Relaxed structures: V2Ru3In

One point defect at a time was put into V2Ru3In: In-on-V antisite; Ru vacancy (4-fold site); V-on-In antisite. The perfect cell has 24 atoms. Its lattice was held, and the atoms relaxed.

V2Ru3In (P4/mmm), relaxed in PBEsol:
{"group": "P4/mmm", "cell": {"a": 2.985, "c": 9.564}, "sites": [["In", "1b", 0, 0, 0.5], ["Ru", "1c", 0.5, 0.5, 0], ["Ru", "2h", 0.5, 0.5, 0.2994], ["V", "2g", 0, 0, 0.1572]]}

A neutral In-on-V antisite in V2Ru3In (P4/mmm), 24-atom cell, relaxed in PBEsol:
{"group": "I4mm", "cell": {"a": 5.969, "c": 19.129}, "sites": [["In", "2a", 0, 0, 0.0778], ["In", "2a", 0, 0, 0.25], ["In", "2a", 0, 0, 0.7514], ["In", "4b", 0, 0.5, 0.2502], ["Ru", "8c", 0.2415, 0.2415, 0.6531], ["Ru", "8c", 0.2431, 0.2431, 0.4977], ["Ru", "8c", 0.2491, 0.2491, 0.8487], ["V", "2a", 0, 0, 0.4192], ["V", "2a", 0, 0, 0.5799], ["V", "2a", 0, 0, 0.9204], ["V", "4b", 0, 0.5, 0.0807], ["V", "4b", 0, 0.5, 0.4206]]}

A neutral Ru vacancy (4-fold site) in V2Ru3In (P4/mmm), 24-atom cell, relaxed in PBEsol:
{"group": "I4mm", "cell": {"a": 5.969, "c": 19.129}, "sites": [["In", "8c", 0.2439, 0.2439, 0.4971], ["Ru", "2a", 0, 0, 0.0986], ["Ru", "2a", 0, 0, 0.2534], ["Ru", "2a", 0, 0, 0.6034], ["Ru", "2a", 0, 0, 0.7575], ["Ru", "2a", 0, 0, 0.9029], ["Ru", "4b", 0, 0.5, 0.0985], ["Ru", "4b", 0, 0.5, 0.2496], ["Ru", "4b", 0, 0.5, 0.3976], ["V", "8c", 0.2418, 0.2418, 0.3305], ["V", "8c", 0.2492, 0.2492, 0.1707]]}

A neutral V-on-In antisite in V2Ru3In (P4/mmm), 24-atom cell, spin-polarized, relaxed in PBEsol:
{"group": "I4/mmm", "cell": {"a": 5.969, "c": 19.129}, "sites": [["In", "2b", 0, 0, 0.5], ["In", "4c", 0, 0.5, 0], ["Ru", "8f", 0.25, 0.25, 0.25], ["Ru", "16m", 0.2424, 0.2424, 0.0977], ["V", "2a", 0, 0, 0], ["V", "4e", 0, 0, 0.1724], ["V", "4e", 0, 0, 0.331], ["V", "8g", 0, 0.5, 0.1704]]}
